Relaxed structures: CoNi4Al5

In CoNi4Al5, every Co atom was replaced by Ti, Cu or Pt. Each began in the structure of CoNi4Al5, and the atoms and the lattice relaxed within its symmetry.

CoNi4Al5 (P4/mmm), relaxed in LDA (VASP):
{"group": "P4/mmm", "cell": {"a": 2.822, "c": 14.233}, "sites": [["Al", "1d", 0.5, 0.5, 0.5], ["Al", "2h", 0.5, 0.5, 0.0984], ["Al", "2h", 0.5, 0.5, 0.2994], ["Co", "1a", 0, 0, 0], ["Ni", "2g", 0, 0, 0.1989], ["Ni", "2g", 0, 0, 0.3993]]}

CoNi4Al5 (P4/mmm), relaxed in rSCAN (VASP):
{"group": "P4/mmm", "cell": {"a": 2.841, "c": 14.364}, "sites": [["Al", "1d", 0.5, 0.5, 0.5], ["Al", "2h", 0.5, 0.5, 0.0985], ["Al", "2h", 0.5, 0.5, 0.2993], ["Co", "1a", 0, 0, 0], ["Ni", "2g", 0, 0, 0.1985], ["Ni", "2g", 0, 0, 0.3993]]}

CoNi4Al5 (P4/mmm), relaxed in OFR2 (VASP):
{"group": "P4/mmm", "cell": {"a": 2.842, "c": 14.34}, "sites": [["Al", "1d", 0.5, 0.5, 0.5], ["Al", "2h", 0.5, 0.5, 0.0984], ["Al", "2h", 0.5, 0.5, 0.2993], ["Co", "1a", 0, 0, 0], ["Ni", "2g", 0, 0, 0.1987], ["Ni", "2g", 0, 0, 0.3992]]}

TiNi4Al5 (P4/mmm), relaxed in LDA (VASP):
{"group": "P4/mmm", "cell": {"a": 2.831, "c": 15.223}, "sites": [["Al", "1d", 0.5, 0.5, 0.5], ["Al", "2h", 0.5, 0.5, 0.1268], ["Al", "2h", 0.5, 0.5, 0.3135], ["Ni", "2g", 0, 0, 0.2203], ["Ni", "2g", 0, 0, 0.4068], ["Ti", "1a", 0, 0, 0]]}

TiNi4Al5 (P4/mmm), relaxed in rSCAN (VASP):
{"group": "P4/mmm", "cell": {"a": 2.856, "c": 15.369}, "sites": [["Al", "1d", 0.5, 0.5, 0.5], ["Al", "2h", 0.5, 0.5, 0.1279], ["Al", "2h", 0.5, 0.5, 0.314], ["Ni", "2g", 0, 0, 0.2212], ["Ni", "2g", 0, 0, 0.407], ["Ti", "1a", 0, 0, 0]]}

TiNi4Al5 (P4/mmm), relaxed in OFR2 (VASP):
{"group": "P4/mmm", "cell": {"a": 2.854, "c": 15.348}, "sites": [["Al", "1d", 0.5, 0.5, 0.5], ["Al", "2h", 0.5, 0.5, 0.1274], ["Al", "2h", 0.5, 0.5, 0.3138], ["Ni", "2g", 0, 0, 0.2209], ["Ni", "2g", 0, 0, 0.407], ["Ti", "1a", 0, 0, 0]]}

TiNi4Al5 (P4/mmm), relaxed in HSE06 (our DFT code):
{"group": "P4/mmm", "cell": {"a": 2.859, "c": 15.403}, "sites": [["Al", "1d", 0.5, 0.5, 0.5], ["Al", "2h", 0.5, 0.5, 0.1274], ["Al", "2h", 0.5, 0.5, 0.314], ["Ni", "2g", 0, 0, 0.2209], ["Ni", "2g", 0, 0, 0.4069], ["Ti", "1a", 0, 0, 0]]}

CuNi4Al5 (P4/mmm), relaxed in PBEsol (our DFT code):
{"group": "P4/mmm", "cell": {"a": 2.888, "c": 14.318}, "sites": [["Al", "1d", 0.5, 0.5, 0.5], ["Al", "2h", 0.5, 0.5, 0.1074], ["Al", "2h", 0.5, 0.5, 0.3035], ["Cu", "1a", 0, 0, 0], ["Ni", "2g", 0, 0, 0.2034], ["Ni", "2g", 0, 0, 0.4014]]}

CuNi4Al5 (P4/mmm), relaxed in LDA (VASP):
{"group": "P4/mmm", "cell": {"a": 2.863, "c": 14.184}, "sites": [["Al", "1d", 0.5, 0.5, 0.5], ["Al", "2h", 0.5, 0.5, 0.1074], ["Al", "2h", 0.5, 0.5, 0.3035], ["Cu", "1a", 0, 0, 0], ["Ni", "2g", 0, 0, 0.2034], ["Ni", "2g", 0, 0, 0.4014]]}

CuNi4Al5 (P4/mmm), relaxed in rSCAN (VASP):
{"group": "P4/mmm", "cell": {"a": 2.887, "c": 14.295}, "sites": [["Al", "1d", 0.5, 0.5, 0.5], ["Al", "2h", 0.5, 0.5, 0.1078], ["Al", "2h", 0.5, 0.5, 0.3036], ["Cu", "1a", 0, 0, 0], ["Ni", "2g", 0, 0, 0.2034], ["Ni", "2g", 0, 0, 0.4015]]}

CuNi4Al5 (P4/mmm), relaxed in OFR2 (VASP):
{"group": "P4/mmm", "cell": {"a": 2.885, "c": 14.283}, "sites": [["Al", "1d", 0.5, 0.5, 0.5], ["Al", "2h", 0.5, 0.5, 0.1074], ["Al", "2h", 0.5, 0.5, 0.3034], ["Cu", "1a", 0, 0, 0], ["Ni", "2g", 0, 0, 0.2034], ["Ni", "2g", 0, 0, 0.4014]]}

CuNi4Al5 (P4/mmm), relaxed in HSE06 (our DFT code):
{"group": "P4/mmm", "cell": {"a": 2.9, "c": 14.287}, "sites": [["Al", "1d", 0.5, 0.5, 0.5], ["Al", "2h", 0.5, 0.5, 0.1078], ["Al", "2h", 0.5, 0.5, 0.3031], ["Cu", "1a", 0, 0, 0], ["Ni", "2g", 0, 0, 0.2034], ["Ni", "2g", 0, 0, 0.4016]]}

PtNi4Al5 (P4/mmm), relaxed in LDA (VASP):
{"group": "P4/mmm", "cell": {"a": 2.874, "c": 14.481}, "sites": [["Al", "1d", 0.5, 0.5, 0.5], ["Al", "2h", 0.5, 0.5, 0.1153], ["Al", "2h", 0.5, 0.5, 0.3075], ["Ni", "2g", 0, 0, 0.211], ["Ni", "2g", 0, 0, 0.4043], ["Pt", "1a", 0, 0, 0]]}

PtNi4Al5 (P4/mmm), relaxed in rSCAN (VASP):
{"group": "P4/mmm", "cell": {"a": 2.899, "c": 14.557}, "sites": [["Al", "1d", 0.5, 0.5, 0.5], ["Al", "2h", 0.5, 0.5, 0.1147], ["Al", "2h", 0.5, 0.5, 0.3072], ["Ni", "2g", 0, 0, 0.2107], ["Ni", "2g", 0, 0, 0.404], ["Pt", "1a", 0, 0, 0]]}

PtNi4Al5 (P4/mmm), relaxed in OFR2 (VASP):
{"group": "P4/mmm", "cell": {"a": 2.895, "c": 14.565}, "sites": [["Al", "1d", 0.5, 0.5, 0.5], ["Al", "2h", 0.5, 0.5, 0.1146], ["Al", "2h", 0.5, 0.5, 0.3072], ["Ni", "2g", 0, 0, 0.2106], ["Ni", "2g", 0, 0, 0.4042], ["Pt", "1a", 0, 0, 0]]}

PtNi4Al5 (P4/mmm), relaxed in HSE06 (our DFT code):
{"group": "P4/mmm", "cell": {"a": 2.888, "c": 14.721}, "sites": [["Al", "1d", 0.5, 0.5, 0.5], ["Al", "2h", 0.5, 0.5, 0.115], ["Al", "2h", 0.5, 0.5, 0.3068], ["Ni", "2g", 0, 0, 0.2102], ["Ni", "2g", 0, 0, 0.4045], ["Pt", "1a", 0, 0, 0]]}

TiNi4Al5 (P4/mmm), held on the lattice of CoNi4Al5, relaxed in r2SCAN (our DFT code):
{"group": "P4/mmm", "cell": {"a": 2.846, "c": 14.376}, "sites": [["Al", "1d", 0.5, 0.5, 0.5], ["Al", "2h", 0.5, 0.5, 0.1253], ["Al", "2h", 0.5, 0.5, 0.3127], ["Ni", "2g", 0, 0, 0.2189], ["Ni", "2g", 0, 0, 0.4064], ["Ti", "1a", 0, 0, 0]]}

TiNi4Al5 (P4/mmm), held on the lattice of CoNi4Al5, relaxed in PBEsol (our DFT code):
{"group": "P4/mmm", "cell": {"a": 2.846, "c": 14.356}, "sites": [["Al", "1d", 0.5, 0.5, 0.5], ["Al", "2h", 0.5, 0.5, 0.1243], ["Al", "2h", 0.5, 0.5, 0.3122], ["Ni", "2g", 0, 0, 0.218], ["Ni", "2g", 0, 0, 0.4061], ["Ti", "1a", 0, 0, 0]]}

TiNi4Al5 (P4/mmm), held on the lattice of CoNi4Al5, relaxed in LDA (VASP):
{"group": "P4/mmm", "cell": {"a": 2.822, "c": 14.234}, "sites": [["Al", "1d", 0.5, 0.5, 0.5], ["Al", "2h", 0.5, 0.5, 0.1243], ["Al", "2h", 0.5, 0.5, 0.3122], ["Ni", "2g", 0, 0, 0.2179], ["Ni", "2g", 0, 0, 0.4059], ["Ti", "1a", 0, 0, 0]]}

TiNi4Al5 (P4/mmm), held on the lattice of CoNi4Al5, relaxed in rSCAN (VASP):
{"group": "P4/mmm", "cell": {"a": 2.841, "c": 14.361}, "sites": [["Al", "1d", 0.5, 0.5, 0.5], ["Al", "2h", 0.5, 0.5, 0.1256], ["Al", "2h", 0.5, 0.5, 0.3129], ["Ni", "2g", 0, 0, 0.2191], ["Ni", "2g", 0, 0, 0.4064], ["Ti", "1a", 0, 0, 0]]}

TiNi4Al5 (P4/mmm), held on the lattice of CoNi4Al5, relaxed in OFR2 (VASP):
{"group": "P4/mmm", "cell": {"a": 2.842, "c": 14.341}, "sites": [["Al", "1d", 0.5, 0.5, 0.5], ["Al", "2h", 0.5, 0.5, 0.1249], ["Al", "2h", 0.5, 0.5, 0.3125], ["Ni", "2g", 0, 0, 0.2186], ["Ni", "2g", 0, 0, 0.4063], ["Ti", "1a", 0, 0, 0]]}

TiNi4Al5 (P4/mmm), held on the lattice of CoNi4Al5, relaxed in HSE06 (our DFT code):
{"group": "P4/mmm", "cell": {"a": 2.837, "c": 14.447}, "sites": [["Al", "1d", 0.5, 0.5, 0.5], ["Al", "2h", 0.5, 0.5, 0.1244], ["Al", "2h", 0.5, 0.5, 0.3119], ["Ni", "2g", 0, 0, 0.2177], ["Ni", "2g", 0, 0, 0.4057], ["Ti", "1a", 0, 0, 0]]}
